Relaxed structures: Y8GeP3Te4

In Y8GeP3Te4, one Te atom in 8 (site 1 of 2) was replaced by Br or I. All runs used one cell of 32 atoms, in which the atoms and the lattice relaxed.

Y8GeP3Te4 (R-3m), relaxed in r2SCAN:
{"group": "R-3m", "cell": {"a": 8.315, "c": 21.143}, "sites": [["Ge", "3a", 0, 0, 0], ["P", "9e", 0, 0.5, 0], ["Te", "3b", 0, 0, 0.5], ["Te", "9d", 0, 0.5, 0.5], ["Y", "6c", 0, 0, 0.2629], ["Y", "18h", 0.0017, 0.5008, 0.2619]]}

Y8GeP3Te4 (R-3m), relaxed in PBEsol:
{"group": "R-3m", "cell": {"a": 8.198, "c": 20.872}, "sites": [["Ge", "3a", 0, 0, 0], ["P", "9e", 0, 0.5, 0], ["Te", "3b", 0, 0, 0.5], ["Te", "9d", 0, 0.5, 0.5], ["Y", "6c", 0, 0, 0.2626], ["Y", "18h", 0.0026, 0.5013, 0.2614]]}

Y8GeP3Te4 (R-3m), relaxed in r2SCAN+rVV10:
{"group": "R-3m", "cell": {"a": 8.285, "c": 21.059}, "sites": [["Ge", "3a", 0, 0, 0], ["P", "9e", 0, 0.5, 0], ["Te", "3b", 0, 0, 0.5], ["Te", "9d", 0, 0.5, 0.5], ["Y", "6c", 0, 0, 0.2627], ["Y", "18h", 0.0017, 0.5009, 0.2617]]}

Y8GeP3Te4 (R-3m), relaxed in HSE06:
{"group": "R-3m", "cell": {"a": 8.284, "c": 21.071}, "sites": [["Ge", "3a", 0, 0, 0], ["P", "9e", 0, 0.5, 0], ["Te", "3b", 0, 0, 0.5], ["Te", "9d", 0, 0.5, 0.5], ["Y", "6c", 0, 0, 0.2628], ["Y", "18h", 0.002, 0.501, 0.2618]]}

Br substituting for Te (site 1 of 2) in Y8GeP3Te4 (R-3m), 1 in 8, relaxed in r2SCAN:
{"group": "R-3m", "cell": {"a": 8.285, "c": 42.368}, "sites": [["Br", "3a", 0, 0, 0], ["Ge", "6c", 0, 0, 0.2499], ["P", "18h", 0.0009, 0.5005, 0.7497], ["Te", "3b", 0, 0, 0.5], ["Te", "9d", 0, 0.5, 0.5], ["Te", "9e", 0, 0.5, 0], ["Y", "6c", 0, 0, 0.1183], ["Y", "6c", 0, 0, 0.3817], ["Y", "18h", 0.0012, 0.5006, 0.3817], ["Y", "18h", 0.0027, 0.5014, 0.119]]}

Br substituting for Te (site 1 of 2) in Y8GeP3Te4 (R-3m), 1 in 8, relaxed in PBEsol:
{"group": "R-3m", "cell": {"a": 8.168, "c": 41.803}, "sites": [["Br", "3b", 0, 0, 0.5], ["Ge", "6c", 0, 0, 0.2498], ["P", "18h", 0.0007, 0.5003, 0.2497], ["Te", "3a", 0, 0, 0], ["Te", "9d", 0, 0.5, 0.5], ["Te", "9e", 0, 0.5, 0], ["Y", "6c", 0, 0, 0.1185], ["Y", "6c", 0, 0, 0.3816], ["Y", "18h", 0.0014, 0.5007, 0.1187], ["Y", "18h", 0.0032, 0.5016, 0.6192]]}

Br substituting for Te (site 1 of 2) in Y8GeP3Te4 (R-3m), 1 in 8, relaxed in HSE06:
{"group": "R-3m", "cell": {"a": 8.254, "c": 42.229}, "sites": [["Br", "3b", 0, 0, 0.5], ["Ge", "6c", 0, 0, 0.2502], ["P", "18h", 0.0009, 0.5005, 0.2497], ["Te", "3a", 0, 0, 0], ["Te", "9d", 0, 0.5, 0.5], ["Te", "9e", 0, 0.5, 0], ["Y", "6c", 0, 0, 0.1183], ["Y", "6c", 0, 0, 0.3817], ["Y", "18h", 0.0009, 0.5005, 0.8817], ["Y", "18h", 0.0032, 0.5016, 0.6191]]}

I substituting for Te (site 1 of 2) in Y8GeP3Te4 (R-3m), 1 in 8, relaxed in r2SCAN:
{"group": "R-3m", "cell": {"a": 8.305, "c": 42.54}, "sites": [["Ge", "6c", 0, 0, 0.2513], ["I", "3b", 0, 0, 0.5], ["P", "18h", 0.0007, 0.5003, 0.2499], ["Te", "3a", 0, 0, 0], ["Te", "9d", 0, 0.5, 0.5], ["Te", "9e", 0, 0.5, 0], ["Y", "6c", 0, 0, 0.1181], ["Y", "6c", 0, 0, 0.3816], ["Y", "18h", 0.0041, 0.5021, 0.6193], ["Y", "18h", 0.006, 0.503, 0.8826]]}

I substituting for Te (site 1 of 2) in Y8GeP3Te4 (R-3m), 1 in 8, relaxed in PBEsol:
{"group": "R-3m", "cell": {"a": 8.186, "c": 41.979}, "sites": [["Ge", "6c", 0, 0, 0.2488], ["I", "3a", 0, 0, 0], ["P", "18h", 0.0005, 0.5002, 0.75], ["Te", "3b", 0, 0, 0.5], ["Te", "9d", 0, 0.5, 0.5], ["Te", "9e", 0, 0.5, 0], ["Y", "6c", 0, 0, 0.1186], ["Y", "6c", 0, 0, 0.3817], ["Y", "18h", 0.0041, 0.502, 0.3822], ["Y", "18h", 0.0048, 0.5024, 0.1195]]}

I substituting for Te (site 1 of 2) in Y8GeP3Te4 (R-3m), 1 in 8, relaxed in r2SCAN+rVV10:
{"group": "R-3m", "cell": {"a": 8.274, "c": 42.359}, "sites": [["Ge", "6c", 0, 0, 0.2512], ["I", "3b", 0, 0, 0.5], ["P", "18h", 0.0006, 0.5003, 0.2499], ["Te", "3a", 0, 0, 0], ["Te", "9d", 0, 0.5, 0.5], ["Te", "9e", 0, 0.5, 0], ["Y", "6c", 0, 0, 0.1182], ["Y", "6c", 0, 0, 0.3815], ["Y", "18h", 0.0041, 0.502, 0.6194], ["Y", "18h", 0.0056, 0.5028, 0.8824]]}

I substituting for Te (site 1 of 2) in Y8GeP3Te4 (R-3m), 1 in 8, relaxed in HSE06:
{"group": "R-3m", "cell": {"a": 8.272, "c": 42.396}, "sites": [["Ge", "6c", 0, 0, 0.2486], ["I", "3a", 0, 0, 0], ["P", "18h", 0.0007, 0.5003, 0.7499], ["Te", "3b", 0, 0, 0.5], ["Te", "9d", 0, 0.5, 0.5], ["Te", "9e", 0, 0.5, 0], ["Y", "6c", 0, 0, 0.1185], ["Y", "6c", 0, 0, 0.3819], ["Y", "18h", 0.0046, 0.5023, 0.1194], ["Y", "18h", 0.0056, 0.5028, 0.3825]]}
